Monoclinic Sn6Ge5Si from first principles

The starting structure is that of Ge (Fd-3m), with 1/2 of the Ge replaced by Sn and 1/12 of the Ge replaced by Si in one ordered arrangement.

Method
The DFT code relaxed the cell in PBE, with the DFT code's soft PAW datasets, plane waves to 420 eV, Gaussian smearing of 0.1 eV. A copy was also relaxed with r2SCAN+SOC and the machine-learned potential PET-OMat-S.

Computing times, on virtual CPUs of a shared Intel Xeon (Granite Rapids) server
Method | k-points | Work | Runs | Total CPU time
r2SCAN+SOC | 7×4×3 | 2 cells of 12 atoms, relaxed | 9 | 9.7 h
PET-OMat-S | n/a | 2 cells of 12 atoms, relaxed, with phonons and elastic constants | 337 | 9.5 min
This crystal was computed as one of a series. A total includes any relaxation, mostly from another method's geometry, and further runs for band edges, spin states, other properties or references, whose cells and meshes can differ.

The density of states is a broadened average over interpolated bands, and can be 20% or more from the value at the Fermi level itself.

Properties
Property | PBE | r2SCAN+SOC | PET-OMat-S
Formation energy (eV/atom) | 0.064 | n/a | 0.066
Volume per atom (Å³) | 29.68 | 28.53 | 29.71
Bulk modulus (GPa) | n/a | n/a | 45
Density of states within 0.4 eV of E_F (states/eV per atom) | 0.10 | 0.06 | n/a

It has no band gap in PBE, and the states at the Fermi level are mainly Sn p and Ge p.

Stability
At 0 K, PET-OMat-S finds no imaginary vibration in a supercell of 24 atoms. In PBE it is unstable against its elements.

Structure
The crystal is monoclinic (Cm). Its primitive cell in POSCAR format:
Sn6Ge5Si
1.0
0 4.378 0
2.5395 0 -7.1571
-8.8351 2.189 -7.1383
Si Ge Sn
1 5 6
Direct
0.2817 0.9522 0.4365
0.0082 0.0024 0.9836
0.7897 0.4539 0.4206
0.1252 0.1124 0.7496
0.1671 0.8371 0.6658
0.6324 0.6458 0.7353
0.4596 0.8076 0.0808
0.3257 0.669 0.3485
0.665 0.3297 0.6699
0.5077 0.5119 0.9846
0.961 0.2775 0.078
0.8266 0.1507 0.3469